Relaxed structures: CdZn2S2Se

In CdZn2S2Se, every Cd atom was replaced by Mg or Hg. Each began in the structure of CdZn2S2Se, and the atoms and the lattice relaxed within its symmetry.

CdZn2S2Se (Imm2), relaxed in r2SCAN (our DFT code):
{"group": "Imm2", "cell": {"a": 3.951, "b": 3.981, "c": 17.088}, "sites": [["Cd", "2a", 0, 0, 0.3275], ["S", "2b", 0, 0.5, 0.236], ["S", "2b", 0, 0.5, 0.5864], ["Se", "2b", 0, 0.5, 0.9281], ["Zn", "2a", 0, 0, 0.0109], ["Zn", "2a", 0, 0, 0.6611]]}

CdZn2S2Se (Imm2), relaxed in SCAN+rVV10 (VASP):
{"group": "Imm2", "cell": {"a": 3.922, "b": 3.959, "c": 17.01}, "sites": [["Cd", "2a", 0, 0, 0.3273], ["S", "2b", 0, 0.5, 0.2358], ["S", "2b", 0, 0.5, 0.5866], ["Se", "2b", 0, 0.5, 0.9285], ["Zn", "2a", 0, 0, 0.011], ["Zn", "2a", 0, 0, 0.6608]]}

MgZn2S2Se (Imm2), relaxed in r2SCAN (our DFT code):
{"group": "Imm2", "cell": {"a": 3.924, "b": 3.943, "c": 16.775}, "sites": [["Mg", "2b", 0, 0.5, 0.3272], ["S", "2a", 0, 0, 0.2414], ["S", "2a", 0, 0, 0.5865], ["Se", "2a", 0, 0, 0.9229], ["Zn", "2b", 0, 0.5, 0.0087], ["Zn", "2b", 0, 0.5, 0.6633]]}

MgZn2S2Se (Imm2), relaxed in SCAN+rVV10 (VASP):
{"group": "Imm2", "cell": {"a": 3.9, "b": 3.918, "c": 16.682}, "sites": [["Mg", "2a", 0, 0, 0.3271], ["S", "2b", 0, 0.5, 0.2413], ["S", "2b", 0, 0.5, 0.5865], ["Se", "2b", 0, 0.5, 0.9229], ["Zn", "2a", 0, 0, 0.009], ["Zn", "2a", 0, 0, 0.6631]]}

HgZn2S2Se (Imm2), relaxed in r2SCAN (our DFT code):
{"group": "Imm2", "cell": {"a": 3.953, "b": 3.987, "c": 17.184}, "sites": [["Hg", "2b", 0, 0.5, 0.3274], ["S", "2a", 0, 0, 0.2344], ["S", "2a", 0, 0, 0.5865], ["Se", "2a", 0, 0, 0.9295], ["Zn", "2b", 0, 0.5, 0.0114], ["Zn", "2b", 0, 0.5, 0.6607]]}

HgZn2S2Se (Imm2), relaxed in SCAN+rVV10 (VASP):
{"group": "Imm2", "cell": {"a": 3.928, "b": 3.958, "c": 17.078}, "sites": [["Hg", "2a", 0, 0, 0.3275], ["S", "2b", 0, 0.5, 0.2346], ["S", "2b", 0, 0.5, 0.5864], ["Se", "2b", 0, 0.5, 0.9292], ["Zn", "2a", 0, 0, 0.0114], ["Zn", "2a", 0, 0, 0.6609]]}

MgZn2S2Se (Imm2), held on the lattice of CdZn2S2Se, relaxed in r2SCAN (our DFT code):
{"group": "Imm2", "cell": {"a": 3.951, "b": 3.981, "c": 17.089}, "sites": [["Mg", "2a", 0, 0, 0.3273], ["S", "2b", 0, 0.5, 0.2415], ["S", "2b", 0, 0.5, 0.5865], ["Se", "2b", 0, 0.5, 0.9231], ["Zn", "2a", 0, 0, 0.0085], ["Zn", "2a", 0, 0, 0.6632]]}

MgZn2S2Se (Imm2), held on the lattice of CdZn2S2Se, relaxed in SCAN+rVV10 (VASP):
{"group": "Imm2", "cell": {"a": 3.922, "b": 3.96, "c": 17.01}, "sites": [["Mg", "2a", 0, 0, 0.3271], ["S", "2b", 0, 0.5, 0.2414], ["S", "2b", 0, 0.5, 0.5866], ["Se", "2b", 0, 0.5, 0.9231], ["Zn", "2a", 0, 0, 0.0086], ["Zn", "2a", 0, 0, 0.6632]]}
